Relaxed structures: Sc2In2As3N

In Sc2In2As3N, every In atom was replaced by Al or Ga. Each began in the structure of Sc2In2As3N, and the atoms and the lattice relaxed within its symmetry.

Sc2In2As3N (I4/mmm), unstable to distortion according to a learned potential, relaxed in PBEsol (VASP):
{"group": "I4/mmm", "cell": {"a": 5.218, "c": 11.417}, "sites": [["As", "2b", 0, 0, 0.5], ["As", "4d", 0, 0.5, 0.25], ["In", "4e", 0, 0, 0.1897], ["N", "2a", 0, 0, 0], ["Sc", "4c", 0, 0.5, 0]]}

Sc2Ga2As3N (I4/mmm), held on the lattice of Sc2In2As3N, relaxed in PBEsol (VASP):
{"group": "I4/mmm", "cell": {"a": 5.218, "c": 11.416}, "sites": [["As", "2b", 0, 0, 0.5], ["As", "4d", 0, 0.5, 0.25], ["Ga", "4e", 0, 0, 0.1754], ["N", "2a", 0, 0, 0], ["Sc", "4c", 0, 0.5, 0]]}
